Relaxed structures: MgScSe2

In MgScSe2, one Se atom in 14 (site 1 of 2) was replaced by P, S or Cl. All runs used one cell of 28 atoms, in which the atoms and the lattice relaxed.

MgScSe2 (R3m), relaxed in r2SCAN:
{"group": "R3m", "cell": {"a": 3.777, "c": 19.991}, "sites": [["Mg", "3a", 0, 0, 0.9998], ["Sc", "3a", 0, 0, 0.1671], ["Se", "3a", 0, 0, 0.4153], ["Se", "3a", 0, 0, 0.5877]]}

MgScSe2 (R3m), relaxed in PBEsol:
{"group": "R3m", "cell": {"a": 3.743, "c": 19.852}, "sites": [["Mg", "3a", 0, 0, 0.0001], ["Sc", "3a", 0, 0, 0.8328], ["Se", "3a", 0, 0, 0.4133], ["Se", "3a", 0, 0, 0.584]]}

MgScSe2 (R3m), relaxed in HSE06:
{"group": "R3m", "cell": {"a": 3.767, "c": 19.962}, "sites": [["Mg", "3a", 0, 0, 0.9998], ["Sc", "3a", 0, 0, 0.167], ["Se", "3a", 0, 0, 0.4157], ["Se", "3a", 0, 0, 0.5873]]}

P substituting for Se (site 1 of 2) in MgScSe2 (R3m), 1 in 14, relaxed in r2SCAN:
{"group": "R3", "cell": {"a": 9.989, "c": 19.977}, "sites": [["Mg", "3a", 0, 0, 0.5698], ["Mg", "9b", 0.0485, 0.2398, 0.2378], ["Mg", "9b", 0.1536, 0.712, 0.5739], ["P", "3a", 0, 0, 0.9884], ["Sc", "3a", 0, 0, 0.7383], ["Sc", "9b", 0.042, 0.2302, 0.4056], ["Sc", "9b", 0.1515, 0.7126, 0.736], ["Se", "3a", 0, 0, 0.161], ["Se", "9b", 0.0451, 0.2365, 0.6537], ["Se", "9b", 0.0478, 0.2398, 0.8238], ["Se", "9b", 0.1373, 0.7109, 0.1596], ["Se", "9b", 0.1421, 0.713, 0.9866]]}

P substituting for Se (site 1 of 2) in MgScSe2 (R3m), 1 in 14, relaxed in PBEsol:
{"group": "R3", "cell": {"a": 9.891, "c": 19.848}, "sites": [["Mg", "3a", 0, 0, 0.8587], ["Mg", "9b", 0.0453, 0.8206, 0.5211], ["Mg", "9b", 0.1423, 0.4273, 0.8573], ["P", "3a", 0, 0, 0.4391], ["Sc", "3a", 0, 0, 0.6902], ["Sc", "9b", 0.0461, 0.8157, 0.359], ["Sc", "9b", 0.1436, 0.4322, 0.6896], ["Se", "3a", 0, 0, 0.269], ["Se", "9b", 0.0446, 0.8045, 0.9366], ["Se", "9b", 0.0468, 0.8096, 0.1079], ["Se", "9b", 0.1416, 0.4264, 0.2721], ["Se", "9b", 0.1424, 0.4299, 0.4413]]}

P substituting for Se (site 1 of 2) in MgScSe2 (R3m), 1 in 14, relaxed in HSE06:
{"group": "R3", "cell": {"a": 9.96, "c": 19.96}, "sites": [["Mg", "3a", 0, 0, 0.8586], ["Mg", "9b", 0.0452, 0.8206, 0.5215], ["Mg", "9b", 0.1412, 0.4263, 0.8573], ["P", "3a", 0, 0, 0.4404], ["Sc", "3a", 0, 0, 0.6903], ["Sc", "9b", 0.0464, 0.82, 0.3594], ["Sc", "9b", 0.1488, 0.4435, 0.6895], ["Se", "3a", 0, 0, 0.2675], ["Se", "9b", 0.0434, 0.8021, 0.9353], ["Se", "9b", 0.0461, 0.8077, 0.1089], ["Se", "9b", 0.1406, 0.4271, 0.2724], ["Se", "9b", 0.1412, 0.4303, 0.4406]]}

S substituting for Se (site 1 of 2) in MgScSe2 (R3m), 1 in 14, relaxed in r2SCAN:
{"group": "R3", "cell": {"a": 9.962, "c": 19.936}, "sites": [["Mg", "3a", 0, 0, 0.8584], ["Mg", "9b", 0.0465, 0.8147, 0.5225], ["Mg", "9b", 0.1427, 0.4269, 0.8575], ["S", "3a", 0, 0, 0.4418], ["Sc", "3a", 0, 0, 0.6902], ["Sc", "9b", 0.0455, 0.8168, 0.3581], ["Sc", "9b", 0.1411, 0.4306, 0.6897], ["Se", "3a", 0, 0, 0.2686], ["Se", "9b", 0.0452, 0.8062, 0.9362], ["Se", "9b", 0.0477, 0.809, 0.1087], ["Se", "9b", 0.1427, 0.4278, 0.4417], ["Se", "9b", 0.1436, 0.4284, 0.2697]]}

S substituting for Se (site 1 of 2) in MgScSe2 (R3m), 1 in 14, relaxed in PBEsol:
{"group": "R3", "cell": {"a": 9.871, "c": 19.797}, "sites": [["Mg", "3a", 0, 0, 0.5703], ["Mg", "9b", 0.0489, 0.2394, 0.2378], ["Mg", "9b", 0.1487, 0.7133, 0.5731], ["S", "3a", 0, 0, 0.9883], ["Sc", "3a", 0, 0, 0.7383], ["Sc", "9b", 0.0464, 0.2371, 0.4056], ["Sc", "9b", 0.1479, 0.7126, 0.7372], ["Se", "3a", 0, 0, 0.1586], ["Se", "9b", 0.048, 0.2389, 0.654], ["Se", "9b", 0.0488, 0.2386, 0.8245], ["Se", "9b", 0.1396, 0.7126, 0.1582], ["Se", "9b", 0.1431, 0.7151, 0.9872]]}

S substituting for Se (site 1 of 2) in MgScSe2 (R3m), 1 in 14, relaxed in HSE06:
{"group": "R3", "cell": {"a": 9.936, "c": 19.91}, "sites": [["Mg", "3a", 0, 0, 0.1416], ["Mg", "9b", 0.0496, 0.2403, 0.8089], ["Mg", "9b", 0.1478, 0.713, 0.1444], ["S", "3a", 0, 0, 0.5577], ["Sc", "3a", 0, 0, 0.3099], ["Sc", "9b", 0.0395, 0.2349, 0.977], ["Sc", "9b", 0.1542, 0.7117, 0.3083], ["Se", "3a", 0, 0, 0.7321], ["Se", "9b", 0.0483, 0.2387, 0.2256], ["Se", "9b", 0.0489, 0.2382, 0.3964], ["Se", "9b", 0.1378, 0.7098, 0.7302], ["Se", "9b", 0.1415, 0.7129, 0.5585]]}

Cl substituting for Se (site 1 of 2) in MgScSe2 (R3m), 1 in 14, relaxed in r2SCAN:
{"group": "R3", "cell": {"a": 9.979, "c": 19.981}, "sites": [["Cl", "3a", 0, 0, 0.2972], ["Mg", "3a", 0, 0, 0.7134], ["Mg", "9b", 0.0493, 0.8004, 0.3838], ["Mg", "9b", 0.1436, 0.4297, 0.7148], ["Sc", "3a", 0, 0, 0.5474], ["Sc", "9b", 0.049, 0.8038, 0.212], ["Sc", "9b", 0.1411, 0.4221, 0.5476], ["Se", "3a", 0, 0, 0.1293], ["Se", "9b", 0.0502, 0.81, 0.9659], ["Se", "9b", 0.0514, 0.8153, 0.7939], ["Se", "9b", 0.1431, 0.4255, 0.2992], ["Se", "9b", 0.1455, 0.4317, 0.1242]]}

Cl substituting for Se (site 1 of 2) in MgScSe2 (R3m), 1 in 14, relaxed in PBEsol:
{"group": "R3", "cell": {"a": 9.886, "c": 19.828}, "sites": [["Cl", "3a", 0, 0, 0.2953], ["Mg", "3a", 0, 0, 0.7136], ["Mg", "9b", 0.0494, 0.8011, 0.3835], ["Mg", "9b", 0.1433, 0.4288, 0.7145], ["Sc", "3a", 0, 0, 0.5474], ["Sc", "9b", 0.0479, 0.8073, 0.2123], ["Sc", "9b", 0.1423, 0.4252, 0.5476], ["Se", "3a", 0, 0, 0.1288], ["Se", "9b", 0.0501, 0.8095, 0.9652], ["Se", "9b", 0.051, 0.8142, 0.7951], ["Se", "9b", 0.1429, 0.4258, 0.2982], ["Se", "9b", 0.1451, 0.4313, 0.1257]]}

Cl substituting for Se (site 1 of 2) in MgScSe2 (R3m), 1 in 14, relaxed in HSE06 (doubtful: the cells may differ in a second way, such as a distortion that only some of them made, so their differences needn't come from the stated change):
{"group": "R3", "cell": {"a": 9.975, "c": 20.017}, "sites": [["Cl", "3a", 0, 0, 0.984], ["Mg", "3a", 0, 0, 0.574], ["Mg", "9b", 0.0471, 0.2337, 0.2366], ["Mg", "9b", 0.1352, 0.7151, 0.5695], ["Sc", "3a", 0, 0, 0.7383], ["Sc", "9b", 0.0673, 0.256, 0.4055], ["Sc", "9b", 0.1209, 0.7182, 0.7414], ["Se", "3a", 0, 0, 0.1505], ["Se", "9b", 0.0469, 0.235, 0.829], ["Se", "9b", 0.051, 0.2417, 0.6528], ["Se", "9b", 0.1475, 0.7192, 0.9862], ["Se", "9b", 0.1529, 0.7208, 0.1596]]}
